Relaxed structures: SrInClBr2

Biaxial strain was applied to SrInClBr2 in the (001) plane. Positive strain is tensile. Indices refer to the conventional cell of the ordered crystal (P21/m). The atoms and the rest of the lattice relaxed, so that the only stress is the imposed one.

SrInClBr2 (P21/m), relaxed in r2SCAN:
{"group": "P2_1/m", "cell": {"a": 7.722, "b": 4.713, "c": 9.49, "beta": 92.05}, "sites": [["Br", "2e", 0.021, 0.75, 0.6802], ["Br", "2e", 0.36, 0.25, 0.8885], ["Cl", "2e", 0.3638, 0.75, 0.4119], ["In", "2e", 0.236, 0.75, 0.0758], ["Sr", "2e", 0.2518, 0.25, 0.5707]]}

SrInClBr2 (P21/m), -2.4% biaxial strain in the (001) plane, relaxed in r2SCAN:
{"group": "P2_1/m", "cell": {"a": 7.536, "b": 4.601, "c": 9.726, "beta": 91.78}, "sites": [["Br", "2e", 0.0173, 0.75, 0.6799], ["Br", "2e", 0.3597, 0.25, 0.8854], ["Cl", "2e", 0.361, 0.75, 0.4085], ["In", "2e", 0.2322, 0.75, 0.075], ["Sr", "2e", 0.2519, 0.25, 0.5723]]}

SrInClBr2 (P21/m), -2.4% biaxial strain in the (001) plane, relaxed in PBEsol:
{"group": "P2_1/m", "cell": {"a": 7.32, "b": 4.598, "c": 9.401, "beta": 91.6}, "sites": [["Br", "2e", 0.0147, 0.75, 0.6881], ["Br", "2e", 0.3592, 0.25, 0.8906], ["Cl", "2e", 0.3563, 0.75, 0.4084], ["In", "2e", 0.2141, 0.75, 0.0709], ["Sr", "2e", 0.251, 0.25, 0.5746]]}

SrInClBr2 (P21/m), -1.2% biaxial strain in the (001) plane, relaxed in r2SCAN:
{"group": "P2_1/m", "cell": {"a": 7.629, "b": 4.657, "c": 9.61, "beta": 91.91}, "sites": [["Br", "2e", 0.0191, 0.75, 0.6799], ["Br", "2e", 0.3597, 0.25, 0.887], ["Cl", "2e", 0.3624, 0.75, 0.4101], ["In", "2e", 0.2343, 0.75, 0.0757], ["Sr", "2e", 0.2518, 0.25, 0.5716]]}

SrInClBr2 (P21/m), -1.2% biaxial strain in the (001) plane, relaxed in PBEsol:
{"group": "P2_1/m", "cell": {"a": 7.41, "b": 4.655, "c": 9.285, "beta": 91.67}, "sites": [["Br", "2e", 0.0163, 0.75, 0.6879], ["Br", "2e", 0.3582, 0.25, 0.8928], ["Cl", "2e", 0.3582, 0.75, 0.41], ["In", "2e", 0.2168, 0.75, 0.0727], ["Sr", "2e", 0.2511, 0.25, 0.5741]]}

SrInClBr2 (P21/m), +1.2% biaxial strain in the (001) plane, relaxed in r2SCAN:
{"group": "P2_1/m", "cell": {"a": 7.814, "b": 4.77, "c": 9.372, "beta": 92.28}, "sites": [["Br", "2e", 0.0233, 0.75, 0.6806], ["Br", "2e", 0.3606, 0.25, 0.8901], ["Cl", "2e", 0.365, 0.75, 0.4136], ["In", "2e", 0.2372, 0.75, 0.0749], ["Sr", "2e", 0.252, 0.25, 0.5695]]}

SrInClBr2 (P21/m), +1.2% biaxial strain in the (001) plane, relaxed in PBEsol:
{"group": "P2_1/m", "cell": {"a": 7.59, "b": 4.768, "c": 9.041, "beta": 91.94}, "sites": [["Br", "2e", 0.0203, 0.75, 0.6884], ["Br", "2e", 0.3576, 0.25, 0.8977], ["Cl", "2e", 0.3617, 0.75, 0.4136], ["In", "2e", 0.2197, 0.75, 0.073], ["Sr", "2e", 0.2517, 0.25, 0.5724]]}

SrInClBr2 (P21/m), +2.4% biaxial strain in the (001) plane, relaxed in r2SCAN:
{"group": "P2_1/m", "cell": {"a": 7.907, "b": 4.827, "c": 9.248, "beta": 92.51}, "sites": [["Br", "2e", 0.0255, 0.75, 0.6812], ["Br", "2e", 0.3611, 0.25, 0.8919], ["Cl", "2e", 0.3662, 0.75, 0.4156], ["In", "2e", 0.238, 0.75, 0.0735], ["Sr", "2e", 0.2522, 0.25, 0.5682]]}

SrInClBr2 (P21/m), +2.4% biaxial strain in the (001) plane, relaxed in PBEsol:
{"group": "P2_1/m", "cell": {"a": 7.68, "b": 4.824, "c": 8.913, "beta": 92.15}, "sites": [["Br", "2e", 0.0226, 0.75, 0.6889], ["Br", "2e", 0.3575, 0.25, 0.9003], ["Cl", "2e", 0.3634, 0.75, 0.4155], ["In", "2e", 0.2201, 0.75, 0.0719], ["Sr", "2e", 0.2523, 0.25, 0.5712]]}

SrInClBr2 (P21/m), +2.4% biaxial strain in the (001) plane, other dimensions held, relaxed in r2SCAN:
{"group": "P2_1/m", "cell": {"a": 7.907, "b": 4.827, "c": 9.489, "beta": 91.98}, "sites": [["Br", "2e", 0.0235, 0.75, 0.6761], ["Br", "2e", 0.3585, 0.25, 0.8883], ["Cl", "2e", 0.3676, 0.75, 0.4166], ["In", "2e", 0.2494, 0.75, 0.0802], ["Sr", "2e", 0.2515, 0.25, 0.5685]]}

SrInClBr2 (P21/m), +2.4% biaxial strain in the (001) plane, other dimensions held, relaxed in PBEsol:
{"group": "P2_1/m", "cell": {"a": 7.68, "b": 4.824, "c": 9.164, "beta": 91.83}, "sites": [["Br", "2e", 0.0206, 0.75, 0.6836], ["Br", "2e", 0.3552, 0.25, 0.8951], ["Cl", "2e", 0.3648, 0.75, 0.4172], ["In", "2e", 0.236, 0.75, 0.0803], ["Sr", "2e", 0.2508, 0.25, 0.5712]]}
